Crystal record: Al3HfRh8 (P3m1)

Al3HfRh8 was built from Mg3HfCo8 (P3m1) by replacing Co by Rh, then replacing Mg by Al.

Our DFT code relaxed the cell in r2SCAN, with our DFT code's soft PAW datasets, plane waves to 500 eV, Gaussian smearing of 0.1 eV. That geometry also served for the hybrid HSE06 (our DFT code). A copy was also relaxed with the machine-learned potential MACE-MPA-0.

Computing times, on virtual CPUs of a shared AMD EPYC server
Method | k-points | One run
r2SCAN (our DFT code) | 7×7×4 | 1.8 min on 1 CPU
r2SCAN (VASP) | 7×7×4 | not given
MS-B86bl (VASP) | 7×7×4 | not given
r2SCAN+rVV10+SOC (our DFT code) | 7×7×4 | 2.4 min on 2 CPUs
HSE06 (our DFT code) | 7×7×4 | 1.7 min on 8 CPUs
MACE-MPA-0 | n/a | under 1 s on 1 CPU
One run is the wall time to compute the 12-atom cell from scratch, at fixed geometry with those k-points, plus any analysis of its bands, orbitals and charges, which differs between methods.

A machine-learned potential finds that this structure, once disturbed, distorts and gains at least 244 meV per atom. HSE06 tends to make a metal's bands too wide and its moments too large, so a GGA is often nearer to measurement. The density of states is a broadened average over interpolated bands, and can be 20% or more from the value at the Fermi level itself.

data_Al3HfRh8
_symmetry_space_group_name_H-M 'P3m1'
_symmetry_Int_Tables_number 156
_cell_length_a 5.093
_cell_length_b 5.093
_cell_length_c 8.157
_cell_angle_alpha 90
_cell_angle_beta 90
_cell_angle_gamma 120
loop_
_atom_site_label
_atom_site_fract_x
_atom_site_fract_y
_atom_site_fract_z
Al1 0 0 0.0072
Al2 0 0 0.3642
Al3 0.3333 0.6667 0.4851
Rh1 0.6667 0.3333 0.4319
Rh2 0.6667 0.3333 0.9298
Rh3 0.0082 0.5041 0.1815
Rh4 0.3235 0.1617 0.6786
Hf1 0.3333 0.6667 0.8488

Method | Formation energy (eV/atom) | Volume per atom (Å³) | Density of states within 0.4 eV of E_F (states/eV per atom)
r2SCAN | −0.334 | 15.27 | 0.79
HSE06 | n/a | n/a | 0.52
MACE-MPA-0 | −0.335 | 15.46 | n/a

It has no band gap in r2SCAN, and the states at the Fermi level are mainly Rh d. It has none in HSE06 either.

At 0 K, MACE-MPA-0 finds it unstable, with imaginary vibration at the zone centre (down to 120i cm⁻¹).